Relaxed structures: Cu5Sb

Films of Cu5Sb with (010) faces were cut to different thicknesses. Each has the bulk's composition, and bare surfaces. The in-plane lattice was held at the bulk's, and all atoms relaxed.

Cu5Sb (C2/m), relaxed in PBEsol (our DFT code):
{"group": "C2/m", "cell": {"a": 8.231, "b": 3.714, "c": 5.423, "beta": 107.5}, "sites": [["Cu", "2a", 0, 0, 0], ["Cu", "4i", 0.1671, 0.5, 0.3104], ["Cu", "4i", 0.1702, 0.5, 0.8522], ["Sb", "2c", 0, 0, 0.5]]}

Cu5Sb (C2/m), relaxed in LDA (SIESTA):
{"group": "C2/m", "cell": {"a": 8.102, "b": 3.668, "c": 5.441, "beta": 107.11}, "sites": [["Cu", "2a", 0, 0, 0], ["Cu", "4i", 0.1647, 0.5, 0.302], ["Cu", "4i", 0.1718, 0.5, 0.8557], ["Sb", "2c", 0, 0, 0.5]]}

The (010) surface of Cu5Sb (C2/m), 3.7 Å film, relaxed in r2SCAN (our DFT code):
12
Lattice="5.4685 0.069 0 -2.4757 7.8008 0 0 0 14.8693" pbc="T T F"
Sb 1.496 3.935 6.243
Cu -1.238 3.9 6.449
Cu 1.332 1.303 6.748
Cu 4.279 1.256 6.675
Cu -1.286 6.614 6.675
Cu 1.661 6.567 6.748
Cu 2.899 2.666 8.122
Cu 0.094 5.203 8.122
Cu -0.048 2.713 8.194
Cu 3.041 5.156 8.194
Cu 0 0 8.42
Sb 2.734 0.034 8.626

The (010) surface of Cu5Sb (C2/m), 3.7 Å film, relaxed in PBEsol (our DFT code):
12
Lattice="5.4194 0.0258 0 -2.5155 7.8432 0 0 0 14.8693" pbc="T T F"
Sb 1.452 3.935 6.265
Cu -1.258 3.922 6.501
Cu 1.33 1.279 6.715
Cu 4.185 1.263 6.675
Cu -1.281 6.606 6.675
Cu 1.574 6.59 6.715
Cu -0.023 2.684 8.194
Cu 2.832 2.669 8.154
Cu 0.072 5.2 8.154
Cu 2.927 5.185 8.194
Cu 0 0 8.368
Sb 2.71 0.013 8.605

The (010) surface of Cu5Sb (C2/m), 3.7 Å film, relaxed in LDA (SIESTA):
12
Lattice="5.4371 0.0626 0 -2.4695 7.7165 0 0 0 14.8693" pbc="T T F"
Sb 1.484 3.89 6.178
Cu -1.235 3.858 6.511
Cu 1.341 1.265 6.749
Cu 4.237 1.279 6.664
Cu -1.27 6.501 6.664
Cu 1.627 6.514 6.749
Cu 2.861 2.656 8.121
Cu 0.106 5.123 8.121
Cu -0.035 2.642 8.205
Cu 3.003 5.137 8.205
Cu 0 0 8.358
Sb 2.719 0.031 8.691

The (010) surface of Cu5Sb (C2/m), 5.6 Å film, relaxed in r2SCAN (our DFT code):
18
Lattice="5.4685 0.069 0 -2.4757 7.8008 0 0 0 16.7387" pbc="T T F"
Sb 1.496 3.935 6.028
Cu 1.225 1.358 6.645
Cu 1.768 6.512 6.645
Cu -1.238 3.9 6.718
Cu 4.18 1.457 6.75
Cu -1.187 6.412 6.75
Cu 0 0 8.369
Sb 2.734 0.034 8.369
Cu 0.074 2.68 8.369
Cu 2.66 2.771 8.369
Cu 0.333 5.099 8.369
Cu 2.919 5.189 8.369
Cu 4.18 1.457 9.989
Cu -1.238 3.9 10.021
Cu -1.187 6.412 9.989
Cu 1.225 1.358 10.094
Cu 1.768 6.512 10.094
Sb 1.496 3.935 10.711

The (010) surface of Cu5Sb (C2/m), 5.6 Å film, relaxed in PBEsol (our DFT code):
18
Lattice="5.4194 0.0258 0 -2.5155 7.8432 0 0 0 16.7387" pbc="T T F"
Sb 1.452 3.935 6.059
Cu 1.234 1.341 6.649
Cu 1.67 6.528 6.649
Cu 4.134 1.433 6.744
Cu -1.258 3.922 6.74
Cu -1.23 6.436 6.744
Cu 0 0 8.369
Sb 2.71 0.013 8.369
Cu 0.078 2.681 8.369
Cu 2.633 2.748 8.369
Cu 0.271 5.121 8.369
Cu 2.826 5.188 8.369
Cu 4.134 1.433 9.995
Cu -1.258 3.922 9.999
Cu -1.23 6.436 9.995
Cu 1.234 1.341 10.09
Cu 1.67 6.528 10.09
Sb 1.452 3.935 10.68

The (010) surface of Cu5Sb (C2/m), 5.6 Å film, relaxed in LDA (SIESTA):
18
Lattice="5.4371 0.0626 0 -2.4695 7.7165 0 0 0 16.7387" pbc="T T F"
Sb 1.484 3.89 6.035
Cu 1.188 1.307 6.648
Cu 1.779 6.472 6.648
Cu 4.15 1.465 6.759
Cu -1.235 3.858 6.803
Cu -1.182 6.314 6.759
Cu 0 0 8.369
Sb 2.719 0.031 8.369
Cu 0.092 2.615 8.369
Cu 2.62 2.747 8.369
Cu 0.347 5.032 8.369
Cu 2.876 5.164 8.369
Cu -1.235 3.858 9.936
Cu 4.15 1.465 9.979
Cu -1.182 6.314 9.979
Cu 1.188 1.307 10.09
Cu 1.779 6.472 10.09
Sb 1.484 3.89 10.703

The (010) surface of Cu5Sb (C2/m), 7.5 Å film, relaxed in r2SCAN (our DFT code):
24
Lattice="5.4685 0.069 0 -2.4757 7.8008 0 0 0 18.608" pbc="T T F"
Sb 1.496 3.935 6.185
Cu 1.235 1.376 6.663
Cu 4.263 1.397 6.699
Cu -1.238 3.9 6.729
Cu -1.27 6.472 6.699
Cu 1.757 6.494 6.663
Sb 2.734 0.034 8.285
Cu 2.822 2.705 8.342
Cu 0.171 5.165 8.342
Cu 0 0 8.429
Cu 0.036 2.613 8.446
Cu 2.957 5.257 8.446
Cu 4.195 1.357 10.162
Cu -1.238 3.9 10.179
Cu -1.202 6.513 10.162
Cu 1.409 1.265 10.266
Sb 1.496 3.935 10.323
Cu 1.584 6.605 10.266
Cu 0 0 11.879
Cu -0.032 2.572 11.909
Cu 2.995 2.594 11.945
Cu -0.002 5.276 11.945
Cu 3.025 5.298 11.909
Sb 2.734 0.034 12.423

The (010) surface of Cu5Sb (C2/m), 7.5 Å film, relaxed in PBEsol (our DFT code):
24
Lattice="5.4194 0.0258 0 -2.5155 7.8432 0 0 0 18.608" pbc="T T F"
Sb 1.452 3.935 6.232
Cu 1.232 1.359 6.679
Cu 4.202 1.375 6.702
Cu -1.258 3.922 6.74
Cu -1.298 6.494 6.702
Cu 1.672 6.51 6.679
Sb 2.71 0.013 8.305
Cu 0 0 8.433
Cu 0.02 2.619 8.441
Cu 2.779 2.679 8.358
Cu 0.125 5.19 8.358
Cu 2.884 5.25 8.441
Cu 4.142 1.329 10.167
Cu -1.258 3.922 10.175
Cu -1.238 6.54 10.167
Cu 1.383 1.268 10.25
Sb 1.452 3.935 10.303
Cu 1.521 6.601 10.25
Cu 0 0 11.868
Cu -0.04 2.572 11.906
Cu 2.93 2.589 11.929
Cu -0.026 5.28 11.929
Cu 2.944 5.297 11.906
Sb 2.71 0.013 12.376

The (010) surface of Cu5Sb (C2/m), 7.5 Å film, relaxed in LDA (SIESTA):
24
Lattice="5.4371 0.0626 0 -2.4695 7.7165 0 0 0 18.608" pbc="T T F"
Sb 1.484 3.89 6.198
Cu 1.219 1.346 6.709
Cu 4.236 1.393 6.721
Cu -1.268 6.386 6.721
Cu 1.748 6.433 6.709
Cu -1.235 3.858 6.776
Sb 2.719 0.031 8.324
Cu 0 0 8.444
Cu 2.827 2.675 8.362
Cu 0.14 5.104 8.362
Cu 0.017 2.566 8.453
Cu 2.95 5.213 8.453
Cu 1.375 1.246 10.246
Cu 4.185 1.355 10.155
Cu -1.235 3.858 10.164
Cu -1.218 6.424 10.155
Cu 1.592 6.534 10.246
Sb 1.484 3.89 10.284
Cu 0 0 11.832
Cu -0.033 2.528 11.887
Cu 2.983 2.575 11.899
Cu -0.016 5.204 11.899
Cu 3.001 5.251 11.887
Sb 2.719 0.031 12.41
